Computed properties of CrNi2Al (Pm-3m)

This crystal was derived from VNi2Al (Fm-3m) by replacing V by Cr, then rearranging the Al and Cr atoms into a pattern of space group Pm-3m.

Method
VASP relaxed the cell in r2SCAN, with PBE PAW potentials (Al, Cr, Ni), a 450 eV cutoff, Gaussian smearing of 0.1 eV. A copy was also relaxed with PBEsol (VASP).

Computing times, on virtual CPUs of a shared Intel Xeon server
Method | k-points | One run
r2SCAN (VASP) | 6×6×6 | not given
PBEsol (VASP) | 6×6×6 | not given
PBEsol+DMFT (w2dynamics) | 6×6×6 | 16 min on 8 CPUs
One run is the wall time to compute the 16-atom cell from scratch, at fixed geometry with those k-points, plus any analysis of its bands, orbitals and charges, which differs between methods. DMFT's k-points and times are for primitive cells, which can have fewer atoms, and one run covers its bands and all the iterations of its loop.

r2SCAN tends to overstate a metal's moments. The density of states is a broadened average over interpolated bands, and can be 20% or more from the value at the Fermi level itself. Bulk CrNi2Al (Pm-3m order) was computed with parallel spins. At its relaxed geometry under PBEsol, the lower of two antiparallel starts ends about 45 meV per magnetic atom lower, so the moment, gap and stability given are not the ground state's. That test may not hold for r2SCAN, which finds much larger moments.

Properties
Formation energy (eV/atom): r2SCAN gives −0.282, PBEsol gives −0.208
Spin moment per atom (μB): r2SCAN gives 1.11, PBEsol gives 0.70
Volume per atom (Å³): r2SCAN gives 12.11, PBEsol gives 11.67
Density of states within 0.4 eV of E_F (states/eV per atom): r2SCAN gives 0.70, PBEsol gives 0.92

It has no band gap in r2SCAN, and the states at the Fermi level are mainly Ni d and Cr d. Dynamical mean-field theory (PBEsol+DMFT in w2dynamics; U = 4.5 eV and J = 0.7 eV on Cr d; U = 8.5 eV and J = 0.93 eV on Ni d) describes the paramagnet at 600 K. Such results depend on U and J. The paramagnet is a bad metal, in which d electrons of Cr scatter too strongly to form quasiparticles, so it has no mass enhancement. It has unscreened d moments of up to 3.9 μB.

Stability
At 0 K, the machine-learned potential SevenNet-0 finds it unstable, with imaginary vibration at the zone centre (down to 108i cm⁻¹). In r2SCAN another ordering, of space group Fm-3m, lies 48 meV/atom lower.

Structure
The crystal is cubic (Pm-3m). Its primitive cell in extended XYZ format, in Å:
16
Lattice="0 0 5.7862 5.7862 0 0 0 5.7862 0" pbc="T T T"
Al 2.893 2.893 2.893
Al 0 0 2.893
Al 2.893 0 0
Al 2.893 0 2.893
Cr 0 2.893 0
Cr 0 0 0
Cr 2.893 2.893 0
Cr 0 2.893 2.893
Ni 1.48 1.414 1.48
Ni 4.307 4.373 1.48
Ni 1.48 4.373 4.307
Ni 4.307 1.414 4.307
Ni 4.307 4.373 4.307
Ni 1.48 1.414 4.307
Ni 4.307 1.414 1.48
Ni 1.48 4.373 1.48